Relaxed structures: B2NP

In B2NP, every P atom was replaced by As or Sb. Each began in the structure of B2NP, and the atoms and the lattice relaxed within its symmetry.

B2NAs (R3m), unstable to distortion according to a learned potential, relaxed in PBEsol (VASP):
{"group": "R3m", "cell": {"a": 3.003, "c": 14.892}, "sites": [["As", "3a", 0, 0, 0.625], ["B", "3a", 0, 0, 0.0167], ["B", "3a", 0, 0, 0.487], ["N", "3a", 0, 0, 0.1213]]}

B2NSb (R3m), unstable to distortion according to a learned potential, relaxed in PBEsol (VASP):
{"group": "R3m", "cell": {"a": 3.193, "c": 16.103}, "sites": [["B", "3a", 0, 0, 0.5183], ["B", "3a", 0, 0, 0.9746], ["N", "3a", 0, 0, 0.8801], ["Sb", "3a", 0, 0, 0.377]]}

B2NAs (R3m), held on the lattice of B2NP, relaxed in PBEsol (VASP):
{"group": "R3m", "cell": {"a": 2.893, "c": 14.416}, "sites": [["As", "3a", 0, 0, 0.6235], ["B", "3a", 0, 0, 0.0176], ["B", "3a", 0, 0, 0.4862], ["N", "3a", 0, 0, 0.1227]]}
